Crystal record: Ba4CaSn5O15 (P4/mmm)

Ba4CaSn5O15 was modelled from Ba4SrSn5O15 (P4/mmm) by replacing Sr by Ca.

How was it computed?
Structure relaxed by r2SCAN in the program VASP. Also run on that structure: the hybrid HSE06@PBE (GPAW). Relaxed separately: LDA (Quantum ESPRESSO).

Computing times, on virtual CPUs of a shared server
Method | k-points | One run
r2SCAN (VASP) | 5×5×1 | not given
LDA (Quantum ESPRESSO) | 5×5×1 | 4.9 min on 8 CPUs
LAK (VASP) | 5×5×1 | not given
HSE06@PBE (GPAW) | 3×3×1 | not given
One run is the wall time to compute the 25-atom cell from scratch, at fixed geometry with those k-points, plus any analysis of its bands, orbitals and charges, which differs between methods.

A machine-learned potential finds that this structure, once disturbed, distorts and gains at least 5 meV per atom. The HSE06@PBE k-mesh misses a band edge, which was reached by a step of 0.16 eV along the r2SCAN bands.

Where are the atoms?
The crystal is tetragonal (P4/mmm). Its primitive cell in POSCAR format:
Ba4CaSn5O15
1.0
4.113 0 0
0 4.113 0
0 0 20.562
O Ca Sn Ba
15 1 5 4
Direct
0 0 0
0 0 0.1975
0 0 0.3991
0 0 0.6009
0 0 0.8025
0 0.5 0.9058
0 0.5 0.0942
0 0.5 0.298
0 0.5 0.5
0 0.5 0.702
0.5 0 0.9058
0.5 0 0.0942
0.5 0 0.298
0.5 0 0.5
0.5 0 0.702
0.5 0.5 0
0 0 0.9031
0 0 0.0969
0 0 0.2982
0 0 0.5
0 0 0.7018
0.5 0.5 0.1965
0.5 0.5 0.399
0.5 0.5 0.601
0.5 0.5 0.8035

What is known of its stability?
At 0 K, the machine-learned potential MACE-MPA-0 finds it unstable, with imaginary vibration at the zone centre (down to 127i cm⁻¹).

What does the calculation predict?
Property | Method and value
Band gap (eV) | r2SCAN gives 1.62, HSE06@PBE gives 2.60, LDA gives 1.10
Formation energy (eV/atom) | r2SCAN gives −2.472, LDA gives −2.519
Volume per atom (Å³) | r2SCAN gives 13.91, LDA gives 13.46
Harmonic-mean electron mass (m_e) | r2SCAN gives 0.211

In r2SCAN the gap is indirect; the valence edge is mainly O p; the conduction edge is mainly Sn s and O s.